Relaxed structures: CuAsS

Films of CuAsS with (100) faces were cut to different thicknesses. Each has the bulk's composition, and bare surfaces. The in-plane lattice was held at the bulk's, and all atoms relaxed.

The (100) surface of CuAsS (Pnma), 5.7 Å film, relaxed in PBE:
6
Lattice="3.826 0 0 0 5.4632 0 0 0 17.0122" pbc="T T F"
S 0.957 1.062 6.534
Cu 2.87 0.003 6.958
As 2.87 3.555 8.368
As 0.957 1.908 8.644
Cu 0.957 5.46 10.054
S 2.87 4.401 10.478

The (100) surface of CuAsS (Pnma), 11.4 Å film, relaxed in PBE:
12
Lattice="3.826 0 0 0 5.4632 0 0 0 22.7259" pbc="T T F"
S 0.957 0.972 6.541
Cu 2.87 5.379 6.938
As 2.87 3.479 8.35
As 0.957 1.828 8.657
S 2.87 4.457 10.426
Cu 0.957 0.275 10.527
Cu 2.87 3.007 12.199
S 0.957 1.725 12.3
As 2.87 4.559 14.069
As 0.957 0.747 14.376
Cu 0.957 2.648 15.788
S 2.87 3.704 16.185

The (100) surface of CuAsS (Pnma), 17.1 Å film, relaxed in PBE:
18
Lattice="3.826 0 0 0 5.4632 0 0 0 28.4397" pbc="T T F"
S 0.957 1.039 6.542
Cu 2.87 5.445 6.94
As 2.87 3.543 8.351
As 0.957 1.891 8.658
S 2.87 4.522 10.427
Cu 0.957 0.341 10.531
Cu 2.87 3.076 12.215
S 0.957 1.797 12.296
As 2.87 4.638 14.059
As 0.957 0.825 14.381
S 2.87 3.666 16.144
Cu 0.957 2.387 16.225
Cu 2.87 5.122 17.909
S 0.957 0.941 18.013
As 2.87 3.572 19.781
As 0.957 1.92 20.088
Cu 0.957 0.018 21.5
S 2.87 4.424 21.898

The (100) surface of CuAsS (Pnma), 22.9 Å film, relaxed in PBE:
24
Lattice="3.826 0 0 0 5.4632 0 0 0 34.1534" pbc="T T F"
S 0.957 1.006 6.542
Cu 2.87 5.412 6.94
As 2.87 3.51 8.352
As 0.957 1.859 8.658
S 2.87 4.49 10.428
Cu 0.957 0.308 10.53
Cu 2.87 3.045 12.217
S 0.957 1.764 12.295
As 2.87 4.606 14.061
As 0.957 0.795 14.38
S 2.87 3.633 16.146
Cu 0.957 2.353 16.228
Cu 2.87 5.084 17.926
S 0.957 0.901 18.008
As 2.87 3.526 19.773
As 0.957 1.874 20.092
Cu 0.957 0.313 21.937
S 2.87 4.496 21.858
Cu 2.87 3.04 23.623
S 0.957 1.758 23.725
As 2.87 4.59 25.495
As 0.957 0.779 25.801
Cu 0.957 2.68 27.214
S 2.87 3.738 27.612
